Relaxed structures: ZnGeP2

In ZnGeP2, one Zn atom in 10 was replaced by Ga, Cd or In. All runs used one cell of 40 atoms, in which the atoms and the lattice relaxed.

ZnGeP2 (I-42d), relaxed in LDA (VASP):
{"group": "I-42d", "cell": {"a": 5.392, "c": 10.67}, "sites": [["Ge", "4b", 0, 0, 0.5], ["P", "8d", 0.2492, 0.25, 0.125], ["Zn", "4a", 0, 0, 0]]}

ZnGeP2 (I-42d), relaxed in SOGGA11 (VASP):
{"group": "I-42d", "cell": {"a": 5.478, "c": 10.701}, "sites": [["Ge", "4b", 0, 0, 0.5], ["P", "8d", 0.2418, 0.25, 0.625], ["Zn", "4a", 0, 0, 0]]}

ZnGeP2 (I-42d), relaxed in r2SCAN+SOC (our DFT code):
{"group": "I-42d", "cell": {"a": 5.446, "c": 10.73}, "sites": [["Ge", "4b", 0, 0, 0.5], ["P", "8d", 0.2458, 0.25, 0.625], ["Zn", "4a", 0, 0, 0]]}

ZnGeP2 (I-42d), relaxed in HSEsol (our DFT code):
{"group": "I-42d", "cell": {"a": 5.423, "c": 10.66}, "sites": [["Ge", "4b", 0, 0, 0.5], ["P", "8d", 0.2441, 0.25, 0.625], ["Zn", "4a", 0, 0, 0]]}

Ga substituting for Zn in ZnGeP2 (I-42d), 1 in 10, relaxed in r2SCAN (our DFT code):
{"group": "I-4", "cell": {"a": 12.175, "c": 10.765}, "sites": [["Ga", "2a", 0, 0, 0], ["Ge", "2b", 0, 0, 0.5], ["Ge", "2d", 0, 0.5, 0.75], ["Ge", "8g", 0.101, 0.6992, 0.9978], ["Ge", "8g", 0.102, 0.1993, 0.2511], ["P", "8g", 0.0489, 0.3513, 0.8753], ["P", "8g", 0.0497, 0.8482, 0.1258], ["P", "8g", 0.0505, 0.8507, 0.624], ["P", "8g", 0.052, 0.3492, 0.374], ["P", "8g", 0.2494, 0.2499, 0.1258], ["Zn", "2c", 0, 0.5, 0.25], ["Zn", "8g", 0.0985, 0.2014, 0.7498], ["Zn", "8g", 0.0992, 0.6994, 0.4992]]}

Ga substituting for Zn in ZnGeP2 (I-42d), 1 in 10, relaxed in PBEsol (our DFT code):
{"group": "I-4", "cell": {"a": 12.13, "c": 10.741}, "sites": [["Ga", "2a", 0, 0, 0], ["Ge", "2b", 0, 0, 0.5], ["Ge", "2d", 0, 0.5, 0.75], ["Ge", "8g", 0.1011, 0.6991, 0.9977], ["Ge", "8g", 0.1021, 0.1995, 0.2512], ["P", "8g", 0.0499, 0.3508, 0.8753], ["P", "8g", 0.05, 0.8497, 0.6239], ["P", "8g", 0.0502, 0.8485, 0.1262], ["P", "8g", 0.051, 0.3498, 0.3741], ["P", "8g", 0.2488, 0.7499, 0.3741], ["Zn", "2c", 0, 0.5, 0.25], ["Zn", "8g", 0.0984, 0.2013, 0.7499], ["Zn", "8g", 0.0992, 0.6993, 0.4992]]}

Ga substituting for Zn in ZnGeP2 (I-42d), 1 in 10, relaxed in SOGGA11 (VASP):
{"group": "I-4", "cell": {"a": 12.217, "c": 10.738}, "sites": [["Ga", "2a", 0, 0, 0], ["Ge", "2b", 0, 0, 0.5], ["Ge", "2d", 0, 0.5, 0.75], ["Ge", "8g", 0.1015, 0.6999, 0.9975], ["Ge", "8g", 0.102, 0.1989, 0.251], ["P", "8g", 0.0469, 0.3519, 0.8755], ["P", "8g", 0.0488, 0.8471, 0.1254], ["P", "8g", 0.0511, 0.8522, 0.6236], ["P", "8g", 0.0547, 0.3487, 0.3736], ["P", "8g", 0.2485, 0.249, 0.1259], ["Zn", "2c", 0, 0.5, 0.25], ["Zn", "8g", 0.0984, 0.6987, 0.4989], ["Zn", "8g", 0.0984, 0.2012, 0.75]]}

Ga substituting for Zn in ZnGeP2 (I-42d), 1 in 10, relaxed in r2SCAN+SOC (our DFT code):
{"group": "I-4", "cell": {"a": 12.175, "c": 10.769}, "sites": [["Ga", "2a", 0, 0, 0], ["Ge", "2b", 0, 0, 0.5], ["Ge", "2d", 0, 0.5, 0.75], ["Ge", "8g", 0.101, 0.6993, 0.9978], ["Ge", "8g", 0.102, 0.1993, 0.2512], ["P", "8g", 0.0489, 0.3512, 0.8753], ["P", "8g", 0.0497, 0.8482, 0.1258], ["P", "8g", 0.0504, 0.8507, 0.624], ["P", "8g", 0.0521, 0.3493, 0.3741], ["P", "8g", 0.2494, 0.25, 0.1258], ["Zn", "2c", 0, 0.5, 0.25], ["Zn", "8g", 0.0985, 0.2013, 0.7498], ["Zn", "8g", 0.0992, 0.6993, 0.4992]]}

Ga substituting for Zn in ZnGeP2 (I-42d), 1 in 10, relaxed in HSE06 (our DFT code):
{"group": "I-4", "cell": {"a": 12.235, "c": 10.78}, "sites": [["Ga", "2a", 0, 0, 0], ["Ge", "2b", 0, 0, 0.5], ["Ge", "2d", 0, 0.5, 0.75], ["Ge", "8g", 0.1011, 0.6996, 0.9978], ["Ge", "8g", 0.102, 0.1992, 0.2511], ["P", "8g", 0.0475, 0.3518, 0.8753], ["P", "8g", 0.0488, 0.8476, 0.1253], ["P", "8g", 0.0509, 0.8519, 0.6238], ["P", "8g", 0.0537, 0.3488, 0.374], ["P", "8g", 0.2488, 0.249, 0.1259], ["Zn", "2c", 0, 0.5, 0.25], ["Zn", "8g", 0.0985, 0.2013, 0.7499], ["Zn", "8g", 0.0989, 0.6991, 0.4991]]}

Ga substituting for Zn in ZnGeP2 (I-42d), 1 in 10, relaxed in LDA (CP2K):
{"group": "I-4", "cell": {"a": 12.026, "c": 10.636}, "sites": [["Ga", "2a", 0, 0, 0], ["Ge", "2b", 0, 0, 0.5], ["Ge", "2d", 0, 0.5, 0.75], ["Ge", "8g", 0.101, 0.699, 0.9978], ["Ge", "8g", 0.1022, 0.1995, 0.2512], ["P", "8g", 0.0494, 0.351, 0.8754], ["P", "8g", 0.0502, 0.8479, 0.1263], ["P", "8g", 0.0502, 0.8503, 0.624], ["P", "8g", 0.0514, 0.3496, 0.3741], ["P", "8g", 0.2495, 0.7498, 0.3743], ["Zn", "2c", 0, 0.5, 0.25], ["Zn", "8g", 0.0985, 0.2013, 0.7499], ["Zn", "8g", 0.0992, 0.6994, 0.4992]]}

Cd substituting for Zn in ZnGeP2 (I-42d), 1 in 10, relaxed in r2SCAN (our DFT code):
{"group": "I-4", "cell": {"a": 12.242, "c": 10.754}, "sites": [["Cd", "2a", 0, 0, 0], ["Ge", "2b", 0, 0, 0.5], ["Ge", "2d", 0, 0.5, 0.75], ["Ge", "8g", 0.0987, 0.6974, 0.0002], ["Ge", "8g", 0.1005, 0.2019, 0.252], ["P", "8g", 0.0493, 0.351, 0.8743], ["P", "8g", 0.0498, 0.3495, 0.3767], ["P", "8g", 0.0513, 0.8523, 0.6251], ["P", "8g", 0.0521, 0.8395, 0.1328], ["P", "8g", 0.2464, 0.7513, 0.8767], ["Zn", "2c", 0, 0.5, 0.25], ["Zn", "8g", 0.1005, 0.202, 0.747], ["Zn", "8g", 0.1013, 0.7011, 0.5006]]}

Cd substituting for Zn in ZnGeP2 (I-42d), 1 in 10, relaxed in PBEsol (our DFT code):
{"group": "I-4", "cell": {"a": 12.187, "c": 10.733}, "sites": [["Cd", "2a", 0, 0, 0], ["Ge", "2b", 0, 0, 0.5], ["Ge", "2d", 0, 0.5, 0.75], ["Ge", "8g", 0.0986, 0.6975, 0.0002], ["Ge", "8g", 0.1006, 0.2018, 0.252], ["P", "8g", 0.0488, 0.35, 0.3766], ["P", "8g", 0.0504, 0.3505, 0.8743], ["P", "8g", 0.0508, 0.8513, 0.6251], ["P", "8g", 0.0526, 0.8407, 0.1328], ["P", "8g", 0.2473, 0.7508, 0.8768], ["Zn", "2c", 0, 0.5, 0.25], ["Zn", "8g", 0.1005, 0.2021, 0.7469], ["Zn", "8g", 0.1013, 0.7011, 0.5005]]}

Cd substituting for Zn in ZnGeP2 (I-42d), 1 in 10, relaxed in SOGGA11 (VASP):
{"group": "I-4", "cell": {"a": 12.316, "c": 10.714}, "sites": [["Cd", "2a", 0, 0, 0], ["Ge", "2b", 0, 0, 0.5], ["Ge", "2d", 0, 0.5, 0.75], ["Ge", "8g", 0.0978, 0.6969, 0], ["Ge", "8g", 0.1007, 0.2024, 0.2523], ["P", "8g", 0.0486, 0.352, 0.8741], ["P", "8g", 0.0507, 0.3487, 0.3773], ["P", "8g", 0.0517, 0.837, 0.1339], ["P", "8g", 0.0523, 0.8543, 0.6253], ["P", "8g", 0.2439, 0.7521, 0.877], ["Zn", "2c", 0, 0.5, 0.25], ["Zn", "8g", 0.1004, 0.2023, 0.7462], ["Zn", "8g", 0.1019, 0.7022, 0.5005]]}

Cd substituting for Zn in ZnGeP2 (I-42d), 1 in 10, relaxed in r2SCAN+SOC (our DFT code):
{"group": "I-4", "cell": {"a": 12.24, "c": 10.754}, "sites": [["Cd", "2a", 0, 0, 0], ["Ge", "2b", 0, 0, 0.5], ["Ge", "2d", 0, 0.5, 0.75], ["Ge", "8g", 0.0987, 0.6974, 0.0002], ["Ge", "8g", 0.1005, 0.2019, 0.2519], ["P", "8g", 0.0493, 0.351, 0.8743], ["P", "8g", 0.0498, 0.3495, 0.3767], ["P", "8g", 0.0513, 0.8523, 0.6251], ["P", "8g", 0.0521, 0.8395, 0.1327], ["P", "8g", 0.2464, 0.7513, 0.8767], ["Zn", "2c", 0, 0.5, 0.25], ["Zn", "8g", 0.1005, 0.202, 0.747], ["Zn", "8g", 0.1013, 0.7011, 0.5006]]}

Cd substituting for Zn in ZnGeP2 (I-42d), 1 in 10, relaxed in HSEsol (our DFT code):
{"group": "I-4", "cell": {"a": 12.184, "c": 10.68}, "sites": [["Cd", "2a", 0, 0, 0], ["Ge", "2b", 0, 0, 0.5], ["Ge", "2d", 0, 0.5, 0.75], ["Ge", "8g", 0.0987, 0.6976, 0.0001], ["Ge", "8g", 0.1005, 0.2017, 0.2518], ["P", "8g", 0.0486, 0.3514, 0.8743], ["P", "8g", 0.0506, 0.3491, 0.3766], ["P", "8g", 0.0516, 0.8395, 0.1322], ["P", "8g", 0.0516, 0.853, 0.6251], ["P", "8g", 0.2458, 0.7516, 0.8765], ["Zn", "2c", 0, 0.5, 0.25], ["Zn", "8g", 0.1004, 0.2019, 0.7472], ["Zn", "8g", 0.1013, 0.7011, 0.5005]]}

Cd substituting for Zn in ZnGeP2 (I-42d), 1 in 10, relaxed in HSE06 (our DFT code):
{"group": "I-4", "cell": {"a": 12.3, "c": 10.763}, "sites": [["Cd", "2a", 0, 0, 0], ["Ge", "2b", 0, 0, 0.5], ["Ge", "2d", 0, 0.5, 0.75], ["Ge", "8g", 0.0988, 0.6976, 0.0001], ["Ge", "8g", 0.1005, 0.2017, 0.2518], ["P", "8g", 0.0479, 0.3517, 0.8743], ["P", "8g", 0.0512, 0.3488, 0.3766], ["P", "8g", 0.0512, 0.839, 0.1321], ["P", "8g", 0.0519, 0.8536, 0.6252], ["P", "8g", 0.2453, 0.7519, 0.8765], ["Zn", "2c", 0, 0.5, 0.25], ["Zn", "8g", 0.1005, 0.2018, 0.7472], ["Zn", "8g", 0.1012, 0.7011, 0.5005]]}

Cd substituting for Zn in ZnGeP2 (I-42d), 1 in 10, relaxed in LDA (CP2K):
{"group": "I-4", "cell": {"a": 12.085, "c": 10.633}, "sites": [["Cd", "2a", 0, 0, 0], ["Ge", "2b", 0, 0, 0.5], ["Ge", "2d", 0, 0.5, 0.75], ["Ge", "8g", 0.0986, 0.6975, 0.0002], ["Ge", "8g", 0.1006, 0.2018, 0.252], ["P", "8g", 0.0492, 0.3498, 0.3767], ["P", "8g", 0.0499, 0.3507, 0.8743], ["P", "8g", 0.051, 0.8517, 0.625], ["P", "8g", 0.0525, 0.8401, 0.1331], ["P", "8g", 0.2469, 0.751, 0.8768], ["Zn", "2c", 0, 0.5, 0.25], ["Zn", "8g", 0.1004, 0.2022, 0.7467], ["Zn", "8g", 0.1013, 0.7011, 0.5005]]}

In substituting for Zn in ZnGeP2 (I-42d), 1 in 10, relaxed in r2SCAN (our DFT code):
{"group": "I-4", "cell": {"a": 12.234, "c": 10.804}, "sites": [["Ge", "2b", 0, 0, 0.5], ["Ge", "2d", 0, 0.5, 0.75], ["Ge", "8g", 0.0998, 0.6964, 0.9982], ["Ge", "8g", 0.1027, 0.2016, 0.2532], ["In", "2a", 0, 0, 0], ["P", "8g", 0.0495, 0.3511, 0.8747], ["P", "8g", 0.0499, 0.35, 0.3759], ["P", "8g", 0.0507, 0.8517, 0.6243], ["P", "8g", 0.0524, 0.8389, 0.1334], ["P", "8g", 0.248, 0.7507, 0.8761], ["Zn", "2c", 0, 0.5, 0.25], ["Zn", "8g", 0.0991, 0.203, 0.7469], ["Zn", "8g", 0.1006, 0.7005, 0.5002]]}

In substituting for Zn in ZnGeP2 (I-42d), 1 in 10, relaxed in PBEsol (our DFT code):
{"group": "I-4", "cell": {"a": 12.181, "c": 10.789}, "sites": [["Ge", "2b", 0, 0, 0.5], ["Ge", "2d", 0, 0.5, 0.75], ["Ge", "8g", 0.0998, 0.6963, 0.9981], ["Ge", "8g", 0.1029, 0.2017, 0.2533], ["In", "2a", 0, 0, 0], ["P", "8g", 0.0488, 0.3504, 0.3759], ["P", "8g", 0.0502, 0.8507, 0.6242], ["P", "8g", 0.0506, 0.3508, 0.8747], ["P", "8g", 0.0529, 0.8393, 0.1339], ["P", "8g", 0.249, 0.7502, 0.8762], ["Zn", "2c", 0, 0.5, 0.25], ["Zn", "8g", 0.099, 0.203, 0.7469], ["Zn", "8g", 0.1006, 0.7006, 0.5001]]}

In substituting for Zn in ZnGeP2 (I-42d), 1 in 10, relaxed in LDA (VASP):
{"group": "I-4", "cell": {"a": 12.114, "c": 10.723}, "sites": [["Ge", "2b", 0, 0, 0.5], ["Ge", "2d", 0, 0.5, 0.75], ["Ge", "8g", 0.0997, 0.6962, 0.9981], ["Ge", "8g", 0.103, 0.2017, 0.2534], ["In", "2a", 0, 0, 0], ["P", "8g", 0.0477, 0.351, 0.3759], ["P", "8g", 0.0497, 0.8497, 0.6242], ["P", "8g", 0.0517, 0.3503, 0.8747], ["P", "8g", 0.0535, 0.8402, 0.134], ["P", "8g", 0.2496, 0.25, 0.6237], ["Zn", "2c", 0, 0.5, 0.25], ["Zn", "8g", 0.0991, 0.2031, 0.7469], ["Zn", "8g", 0.1006, 0.7007, 0.5002]]}

In substituting for Zn in ZnGeP2 (I-42d), 1 in 10, relaxed in SOGGA11 (VASP):
{"group": "I-4", "cell": {"a": 12.297, "c": 10.744}, "sites": [["Ge", "2b", 0, 0, 0.5], ["Ge", "2d", 0, 0.5, 0.75], ["Ge", "8g", 0.0991, 0.6963, 0.998], ["Ge", "8g", 0.1032, 0.2016, 0.2535], ["In", "2a", 0, 0, 0], ["P", "8g", 0.0487, 0.3524, 0.8748], ["P", "8g", 0.0515, 0.8534, 0.6244], ["P", "8g", 0.0516, 0.3491, 0.3759], ["P", "8g", 0.0518, 0.8367, 0.1346], ["P", "8g", 0.2459, 0.7516, 0.8765], ["Zn", "2c", 0, 0.5, 0.25], ["Zn", "8g", 0.0991, 0.2034, 0.7467], ["Zn", "8g", 0.1004, 0.7012, 0.4997]]}

In substituting for Zn in ZnGeP2 (I-42d), 1 in 10, relaxed in r2SCAN+SOC (our DFT code):
{"group": "I-4", "cell": {"a": 12.232, "c": 10.807}, "sites": [["Ge", "2b", 0, 0, 0.5], ["Ge", "2d", 0, 0.5, 0.75], ["Ge", "8g", 0.0998, 0.6965, 0.9982], ["Ge", "8g", 0.1027, 0.2016, 0.2533], ["In", "2a", 0, 0, 0], ["P", "8g", 0.0495, 0.3511, 0.8746], ["P", "8g", 0.0499, 0.3499, 0.3759], ["P", "8g", 0.0507, 0.8516, 0.6243], ["P", "8g", 0.0524, 0.839, 0.1334], ["P", "8g", 0.248, 0.7507, 0.8761], ["Zn", "2c", 0, 0.5, 0.25], ["Zn", "8g", 0.0992, 0.2031, 0.7468], ["Zn", "8g", 0.1006, 0.7005, 0.5002]]}
